Relaxed structures: SrMg5

One point defect at a time was put into SrMg5: Mg vacancy (site 2 of 3); Sr vacancy. The perfect cell has 54 atoms. Its lattice was held, and the atoms relaxed.

SrMg5 (P4/mmm), relaxed in r2SCAN (our DFT code):
{"group": "P4/mmm", "cell": {"a": 3.638, "c": 12.105}, "sites": [["Mg", "1d", 0.5, 0.5, 0.5], ["Mg", "2g", 0, 0, 0.351], ["Mg", "2h", 0.5, 0.5, 0.2084], ["Sr", "1a", 0, 0, 0]]}

SrMg5 (P4/mmm), relaxed in PBEsol (our DFT code):
{"group": "P4/mmm", "cell": {"a": 3.626, "c": 11.984}, "sites": [["Mg", "1d", 0.5, 0.5, 0.5], ["Mg", "2g", 0, 0, 0.3496], ["Mg", "2h", 0.5, 0.5, 0.2056], ["Sr", "1a", 0, 0, 0]]}

SrMg5 (P4/mmm), relaxed in MS-PBEl (VASP):
{"group": "P4/mmm", "cell": {"a": 3.685, "c": 12.223}, "sites": [["Mg", "1d", 0.5, 0.5, 0.5], ["Mg", "2g", 0, 0, 0.3518], ["Mg", "2h", 0.5, 0.5, 0.2089], ["Sr", "1a", 0, 0, 0]]}

A neutral Mg vacancy (site 2 of 3) in SrMg5 (P4/mmm), 54-atom cell, relaxed in r2SCAN (our DFT code):
{"group": "P4mm", "cell": {"a": 10.913, "c": 12.105}, "sites": [["Mg", "1a", 0, 0, 0.6648], ["Mg", "1b", 0.5, 0.5, 0.2168], ["Mg", "1b", 0.5, 0.5, 0.4924], ["Mg", "1b", 0.5, 0.5, 0.7894], ["Mg", "4d", 0.1522, 0.1522, 0.2161], ["Mg", "4d", 0.1547, 0.1547, 0.4932], ["Mg", "4d", 0.1726, 0.1726, 0.7924], ["Mg", "4d", 0.3254, 0.3254, 0.3502], ["Mg", "4d", 0.3321, 0.3321, 0.6423], ["Mg", "4e", 0, 0.3303, 0.6469], ["Mg", "4e", 0, 0.3396, 0.3511], ["Mg", "4f", 0.1666, 0.5, 0.4991], ["Mg", "4f", 0.1682, 0.5, 0.21], ["Mg", "4f", 0.1682, 0.5, 0.7904], ["Sr", "1a", 0, 0, 0.9864], ["Sr", "4d", 0.3332, 0.3332, 0.0047], ["Sr", "4e", 0, 0.3323, 0.0037]]}

A neutral Mg vacancy (site 2 of 3) in SrMg5 (P4/mmm), 54-atom cell, relaxed in PBEsol (our DFT code):
{"group": "P4mm", "cell": {"a": 10.877, "c": 11.984}, "sites": [["Mg", "1a", 0, 0, 0.6664], ["Mg", "1b", 0.5, 0.5, 0.2145], ["Mg", "1b", 0.5, 0.5, 0.4929], ["Mg", "1b", 0.5, 0.5, 0.7915], ["Mg", "4d", 0.1516, 0.1516, 0.2135], ["Mg", "4d", 0.1534, 0.1534, 0.4921], ["Mg", "4d", 0.1723, 0.1723, 0.7955], ["Mg", "4d", 0.325, 0.325, 0.3496], ["Mg", "4d", 0.3314, 0.3314, 0.6435], ["Mg", "4e", 0, 0.3297, 0.648], ["Mg", "4e", 0, 0.3401, 0.3494], ["Mg", "4f", 0.1664, 0.5, 0.4996], ["Mg", "4f", 0.1679, 0.5, 0.793], ["Mg", "4f", 0.169, 0.5, 0.2073], ["Sr", "1a", 0, 0, 0.9862], ["Sr", "4d", 0.3333, 0.3333, 0.0042], ["Sr", "4e", 0, 0.3324, 0.0039]]}

A neutral Mg vacancy (site 2 of 3) in SrMg5 (P4/mmm), 54-atom cell, relaxed in MS-PBEl (VASP):
{"group": "P4mm", "cell": {"a": 11.056, "c": 12.223}, "sites": [["Mg", "1a", 0, 0, 0.6669], ["Mg", "1b", 0.5, 0.5, 0.2183], ["Mg", "1b", 0.5, 0.5, 0.492], ["Mg", "1b", 0.5, 0.5, 0.7882], ["Mg", "4d", 0.1501, 0.1501, 0.2167], ["Mg", "4d", 0.152, 0.152, 0.492], ["Mg", "4d", 0.1731, 0.1731, 0.7932], ["Mg", "4d", 0.3237, 0.3237, 0.3514], ["Mg", "4d", 0.3311, 0.3311, 0.6409], ["Mg", "4e", 0, 0.3294, 0.6463], ["Mg", "4e", 0, 0.3393, 0.351], ["Mg", "4f", 0.166, 0.5, 0.4992], ["Mg", "4f", 0.1684, 0.5, 0.7897], ["Mg", "4f", 0.1691, 0.5, 0.2105], ["Sr", "1a", 0, 0, 0.9856], ["Sr", "4d", 0.3335, 0.3335, 0.0046], ["Sr", "4e", 0, 0.3326, 0.0041]]}

A neutral Sr vacancy in SrMg5 (P4/mmm), 54-atom cell, relaxed in r2SCAN (our DFT code):
{"group": "P4/mmm", "cell": {"a": 10.913, "c": 12.105}, "sites": [["Mg", "1d", 0.5, 0.5, 0.5], ["Mg", "2g", 0, 0, 0.3648], ["Mg", "2h", 0.5, 0.5, 0.2026], ["Mg", "4k", 0.1741, 0.1741, 0.5], ["Mg", "4o", 0.1734, 0.5, 0.5], ["Mg", "8r", 0.1624, 0.1624, 0.2148], ["Mg", "8r", 0.3356, 0.3356, 0.3431], ["Mg", "8s", 0, 0.3356, 0.3544], ["Mg", "8t", 0.1592, 0.5, 0.2032], ["Sr", "4j", 0.3334, 0.3334, 0], ["Sr", "4l", 0, 0.3119, 0]]}

A neutral Sr vacancy in SrMg5 (P4/mmm), 54-atom cell, relaxed in PBEsol (our DFT code):
{"group": "P4/mmm", "cell": {"a": 10.877, "c": 11.984}, "sites": [["Mg", "1d", 0.5, 0.5, 0.5], ["Mg", "2g", 0, 0, 0.366], ["Mg", "2h", 0.5, 0.5, 0.198], ["Mg", "4k", 0.1757, 0.1757, 0.5], ["Mg", "4o", 0.1753, 0.5, 0.5], ["Mg", "8r", 0.1616, 0.1616, 0.213], ["Mg", "8r", 0.3361, 0.3361, 0.3399], ["Mg", "8s", 0, 0.3363, 0.3537], ["Mg", "8t", 0.1584, 0.5, 0.1996], ["Sr", "4j", 0.3328, 0.3328, 0], ["Sr", "4l", 0, 0.3109, 0]]}

A neutral Sr vacancy in SrMg5 (P4/mmm), 54-atom cell, relaxed in MS-PBEl (VASP):
{"group": "P4/mmm", "cell": {"a": 11.056, "c": 12.223}, "sites": [["Mg", "1d", 0.5, 0.5, 0.5], ["Mg", "2g", 0, 0, 0.3681], ["Mg", "2h", 0.5, 0.5, 0.2016], ["Mg", "4k", 0.1759, 0.1759, 0.5], ["Mg", "4o", 0.175, 0.5, 0.5], ["Mg", "8r", 0.1614, 0.1614, 0.2162], ["Mg", "8r", 0.3363, 0.3363, 0.3422], ["Mg", "8s", 0, 0.3363, 0.3554], ["Mg", "8t", 0.1585, 0.5, 0.2028], ["Sr", "4j", 0.3332, 0.3332, 0], ["Sr", "4l", 0, 0.3098, 0]]}
